Computed properties of Cs3NaTe4 (Immm)

The starting structure is a calculated one from the Alexandria database (agm003562106).

Method
We optimised the atoms and lattice with plane-wave r2SCAN in our DFT code, keeping the symmetry. We then ran the hybrid HSE06 (our DFT code) and the hybrid HISS+SOC (our DFT code) on the result. For comparison we relaxed it with PBEsol (our DFT code).

Computing times, on virtual CPUs of a shared Intel Xeon server
Method | k-points | One run
r2SCAN (our DFT code) | 4×4×4 | 88 s on 1 CPU
r2SCAN (VASP) | 4×4×4 | not given
PBEsol (our DFT code) | 4×4×4 | 59 s on 1 CPU
SCAN+rVV10 (VASP) | 4×4×4 | not given
r2SCAN+D3(BJ) (our DFT code) | 4×4×4 | 71 s on 1 CPU
HSE06 (our DFT code) | 3×3×3 | 73 s on 2 CPUs
HISS+SOC (our DFT code) | 3×3×3 | 2.5 min on 6 CPUs
HSE06 (VASP) | 3×3×3 | not given
One run is the wall time to compute the 8-atom cell from scratch, at fixed geometry with those k-points, plus any analysis of its bands, orbitals and charges, which differs between methods. Semilocal runs correct the energies, forces and stresses of HSE06 (our DFT code), HISS+SOC (our DFT code) and HSE06 (VASP) for a coarse k-mesh, and a single run's time leaves them out.

HISS is a doubly range-separated hybrid on PBE, with exact exchange only at middle range. The HSE06 k-mesh is coarse, which can put its gap about 0.1 eV off.

Properties
Property | Method and value
Band gap (eV) | r2SCAN gives 0.54, HSE06 gives 0.98, PBEsol gives 0.11, HISS+SOC gives 1.11
Formation energy (eV/atom) | r2SCAN gives −0.990, PBEsol gives −0.785
Volume per atom (Å³) | r2SCAN gives 49.90, PBEsol gives 47.17
Harmonic-mean electron mass (m_e) | r2SCAN gives 0.288, HSE06 gives 0.270, HISS+SOC gives 0.270
Harmonic-mean hole mass (m_e) | r2SCAN gives 1.04, HSE06 gives 0.99, HISS+SOC gives 1.19
Highest TO phonon at Γ (cm⁻¹) | PBEsol gives 213

In r2SCAN the gap is indirect; the valence edge is mainly Te p; the conduction edge is mainly Te p.

Stability
At 0 K, PBEsol finds it unstable, with imaginary vibration at the zone centre (down to 32i cm⁻¹).

Structure
Orthorhombic, Immm (No. 71), with a = 5.849 Å, b = 6.623 Å, c = 20.611 Å
Na 2c (0, 0, 1/2)
Te 8l (0, 0.290, 0.3802)
Cs 2a (0, 0, 0), 4j (0, 1/2, 0.2032)